Relaxed structures: Sr2HfO4

Films of Sr2HfO4 with (010) faces were cut to different thicknesses. Each has the bulk's composition, and bare surfaces. Indices refer to the conventional cell of the ordered crystal (Pbam). The in-plane lattice was held at the bulk's, and all atoms relaxed.

Sr2HfO4 (Pbam), relaxed in PBE (GPAW):
{"group": "Pbam", "cell": {"a": 6.09, "b": 10.358, "c": 3.379}, "sites": [["Hf", "2a", 0, 0, 0], ["O", "4g", 0.1311, 0.1852, 0], ["O", "4h", 0.2134, 0.9546, 0.5], ["Sr", "4h", 0.0671, 0.6796, 0.5]]}

The (010) surface of Sr2HfO4 (Pbam), 5.2 Å film, relaxed in PBE (GPAW):
7
Lattice="3.3786 0 0 0 6.0899 0 0 0 16.8149" pbc="T T F"
O 0 2.038 6.596
Sr 1.689 0.53 6.695
O 1.689 4.376 7.925
Hf 0 3.045 8.407
O 1.689 1.714 8.89
Sr 1.689 5.559 10.12
O 0 4.052 10.219

The (010) surface of Sr2HfO4 (Pbam), 10.3 Å film, relaxed in PBE (GPAW):
14
Lattice="3.3786 0 0 0 6.0899 0 0 0 21.9878" pbc="T T F"
O 0 2.028 6.589
Sr 1.689 0.521 6.76
O 1.689 4.4 7.933
Hf 0 3.088 8.345
O 1.689 1.777 8.906
O 0 3.836 10.296
Sr 1.689 5.665 10.334
O 0 0.791 11.692
Sr 1.689 2.62 11.653
O 1.689 4.821 13.082
Hf 0 0.043 13.643
O 1.689 1.355 14.054
Sr 1.689 3.566 15.228
O 0 5.073 15.399

The (010) surface of Sr2HfO4 (Pbam), 15.5 Å film, relaxed in PBE (GPAW):
21
Lattice="3.3786 0 0 0 6.0899 0 0 0 27.1606" pbc="T T F"
O 0 2.047 6.582
Sr 1.689 0.539 6.743
O 1.689 4.417 7.933
Hf 0 3.098 8.347
O 1.689 1.788 8.891
O 0 3.848 10.299
Sr 1.689 5.681 10.298
O 0 0.808 11.669
Sr 1.689 2.643 11.695
O 1.689 4.797 13.092
Hf 0 0 13.58
O 1.689 1.293 14.069
Sr 1.689 3.447 15.466
O 0 5.282 15.492
Sr 1.689 0.408 16.862
O 0 2.241 16.861
O 1.689 4.302 18.269
Hf 0 2.992 18.814
O 1.689 1.673 19.227
Sr 1.689 5.551 20.417
O 0 4.043 20.579
